Relaxed structures: Ba3Sn2O7

In Ba3Sn2O7, every Ba atom was replaced by Ca or Sr. Each began in the structure of Ba3Sn2O7, and the atoms and the lattice relaxed within its symmetry.

Ba3Sn2O7 (Cmmm), relaxed in r2SCAN+rVV10:
{"group": "Cmmm", "cell": {"a": 4.158, "b": 21.885, "c": 4.052}, "sites": [["Ba", "2a", 0, 0, 0], ["Ba", "4i", 0, 0.1825, 0], ["O", "2c", 0, 0.5, 0.5], ["O", "4i", 0, 0.4058, 0], ["O", "4j", 0, 0.0937, 0.5], ["O", "4j", 0, 0.3114, 0.5], ["Sn", "4j", 0, 0.4049, 0.5]]}

Ca3Sn2O7 (Cmmm), unstable to distortion according to a learned potential, relaxed in PBEsol:
{"group": "Cmmm", "cell": {"a": 4.074, "b": 20.244, "c": 3.923}, "sites": [["Ca", "2a", 0, 0, 0], ["Ca", "4i", 0, 0.1811, 0], ["O", "2c", 0, 0.5, 0.5], ["O", "4i", 0, 0.4009, 0], ["O", "4j", 0, 0.0961, 0.5], ["O", "4j", 0, 0.2997, 0.5], ["Sn", "4j", 0, 0.3992, 0.5]]}

Ca3Sn2O7 (Cmmm), unstable to distortion according to a learned potential, relaxed in r2SCAN+rVV10:
{"group": "Cmmm", "cell": {"a": 4.063, "b": 20.183, "c": 3.902}, "sites": [["Ca", "2a", 0, 0, 0], ["Ca", "4i", 0, 0.1824, 0], ["O", "2c", 0, 0.5, 0.5], ["O", "4i", 0, 0.401, 0], ["O", "4j", 0, 0.0964, 0.5], ["O", "4j", 0, 0.2996, 0.5], ["Sn", "4j", 0, 0.3992, 0.5]]}

Sr3Sn2O7 (Cmmm), unstable to distortion according to a learned potential, relaxed in PBEsol:
{"group": "Cmmm", "cell": {"a": 4.096, "b": 21.174, "c": 3.981}, "sites": [["O", "2c", 0, 0.5, 0.5], ["O", "4i", 0, 0.4046, 0], ["O", "4j", 0, 0.0941, 0.5], ["O", "4j", 0, 0.3065, 0.5], ["Sn", "4j", 0, 0.4027, 0.5], ["Sr", "2a", 0, 0, 0], ["Sr", "4i", 0, 0.1797, 0]]}

Sr3Sn2O7 (Cmmm), unstable to distortion according to a learned potential, relaxed in r2SCAN+rVV10:
{"group": "Cmmm", "cell": {"a": 4.094, "b": 20.979, "c": 3.961}, "sites": [["O", "2c", 0, 0.5, 0.5], ["O", "4i", 0, 0.4039, 0], ["O", "4j", 0, 0.0949, 0.5], ["O", "4j", 0, 0.3051, 0.5], ["Sn", "4j", 0, 0.4021, 0.5], ["Sr", "2a", 0, 0, 0], ["Sr", "4i", 0, 0.1821, 0]]}

Sr3Sn2O7 (Cmmm), held on the lattice of Ba3Sn2O7, relaxed in r2SCAN:
{"group": "Cmmm", "cell": {"a": 4.161, "b": 22.309, "c": 4.072}, "sites": [["O", "2c", 0, 0.5, 0.5], ["O", "4i", 0, 0.4101, 0], ["O", "4j", 0, 0.0895, 0.5], ["O", "4j", 0, 0.3175, 0.5], ["Sn", "4j", 0, 0.4081, 0.5], ["Sr", "2a", 0, 0, 0], ["Sr", "4i", 0, 0.1699, 0]]}

Sr3Sn2O7 (Cmmm), held on the lattice of Ba3Sn2O7, relaxed in PBEsol:
{"group": "Cmmm", "cell": {"a": 4.152, "b": 22.116, "c": 4.065}, "sites": [["O", "2c", 0, 0.5, 0.5], ["O", "4i", 0, 0.4094, 0], ["O", "4j", 0, 0.0901, 0.5], ["O", "4j", 0, 0.3157, 0.5], ["Sn", "4j", 0, 0.4072, 0.5], ["Sr", "2a", 0, 0, 0], ["Sr", "4i", 0, 0.1703, 0]]}

Sr3Sn2O7 (Cmmm), held on the lattice of Ba3Sn2O7, relaxed in r2SCAN+rVV10:
{"group": "Cmmm", "cell": {"a": 4.158, "b": 21.884, "c": 4.052}, "sites": [["O", "2c", 0, 0.5, 0.5], ["O", "4i", 0, 0.4083, 0], ["O", "4j", 0, 0.0912, 0.5], ["O", "4j", 0, 0.3137, 0.5], ["Sn", "4j", 0, 0.4063, 0.5], ["Sr", "2a", 0, 0, 0], ["Sr", "4i", 0, 0.1735, 0]]}
